Computed properties of Mg5Se4Te (I-4m2)

This crystal was modelled from Zn5Se4Te (I-4m2) by replacing Zn by Mg.

How was it computed?
The geometry is from PBEsol (VASP, 450 eV cutoff) under symmetry constraints. Single-point runs followed with the hybrid PBE0 (our DFT code). Values from the machine-learned potential PET-OMat-S+D3(BJ) follow a separate relaxation.

Computing times, on virtual CPUs of a shared Intel Xeon (Granite Rapids) server
Method | k-points | One run
PBEsol (VASP) | 6×6×6 | not given
PBE0 (our DFT code) | 3×3×3 | 3 min on 2 CPUs
PET-OMat-S+D3(BJ) | n/a | under 1 s on 1 CPU
One run is the wall time to compute the 10-atom cell from scratch, at fixed geometry with those k-points, plus any analysis of its bands, orbitals and charges, which differs between methods.

Spin-orbit coupling is left out of the properties listed below, though the crystal holds Te.

Where are the atoms?
The crystal is tetragonal (I-4m2). Its primitive cell in POSCAR format:
Mg5Se4Te
1.0
0 -4.28 0
-4.28 0 0
2.14 -2.14 -15.0042
Mg Se Te
5 4 1
Direct
0.8075 0.1925 0.3851
0.1925 0.8075 0.6149
0.596 0.404 0.8081
0 0 0
0.404 0.596 0.1919
0.1441 0.3559 0.7118
0.548 0.952 0.904
0.952 0.548 0.096
0.3559 0.1441 0.2882
0.75 0.75 0.5

What does the calculation predict?
Property | Method and value
Band gap (eV) | PBEsol gives 1.81, PBE0 gives 3.49
Formation energy (eV/atom) | PBEsol gives −1.126, PET-OMat-S+D3(BJ) gives −1.130
Volume per atom (Å³) | PBEsol gives 27.48, PET-OMat-S+D3(BJ) gives 27.20
Bulk modulus (GPa) | PET-OMat-S+D3(BJ) gives 46
Harmonic-mean electron mass (m_e) | PBEsol gives 0.188

In PBEsol the gap is indirect; the valence edge is mainly Te p; the conduction edge is mainly Se s and Mg s. Local-orbital optB88-vdW in the program CP2K has no result, as it failed a test of convergence.

What is known of its stability?
At 0 K, PET-OMat-S+D3(BJ) finds no imaginary vibration in a supercell of 40 atoms.